Crystal record: Sc3Al2BN6 (Cm)

This crystal was derived from Ga3Al2BN6 (Cm; itself made from GaN by substitution) by replacing Ga by Sc.

Method
Structure relaxed by PBEsol in the program Quantum ESPRESSO. Relaxed separately: the machine-learned potential PET-OMAD-S.

Computing times, on virtual CPUs of a shared server
Method | k-points | One run
PBEsol (Quantum ESPRESSO) | 8×8×4 | 3.5 min on 6 CPUs
PET-OMAD-S | n/a | under 1 s on 1 CPU
One run is the wall time to compute the 12-atom cell from scratch, at fixed geometry with those k-points, plus any analysis of its bands, orbitals and charges, which differs between methods.

An atom moved by 0.8 Å as the cell relaxed, so its bonds may not be those that it was built with. A machine-learned potential finds that this structure, once disturbed, distorts and gains at least 59 meV per atom.

Properties
Property | Method and value
Band gap (eV) | PBEsol gives 2.20
Formation energy (eV/atom) | PBEsol gives −1.353, PET-OMAD-S gives −1.355
Volume per atom (Å³) | PBEsol gives 11.91, PET-OMAD-S gives 11.93

In PBEsol the gap is indirect; the valence edge is mainly N p; the conduction edge is mainly Sc d.

Stability
At 0 K, PET-OMAD-S finds it unstable, with imaginary vibration at the zone centre (down to 481i cm⁻¹).

Structure
The crystal is monoclinic (Cm). Its primitive cell in extended XYZ format, in Å:
12
Lattice="0 -3.3041 0 -5.7549 1.652 -0.2273 1.6614 0 -7.4506" pbc="T T T"
B -2.231 -1.652 -4.598
N -2.288 0 -3.585
N -3.382 0 -0.501
N -3.116 -1.652 -5.812
N 0.564 0 -2.627
N -0.769 -1.652 -0.288
N -0.707 -1.652 -4.91
Al -0.437 0 -4.138
Al -3.439 0 -6.765
Sc -4.086 0 -2.479
Sc -1.127 0 -1.452
Sc -1.08 -1.652 -6.937

Al has 4 N at 1.81 to 2.09 Å; B has 4 N at 1.50 to 1.94 Å.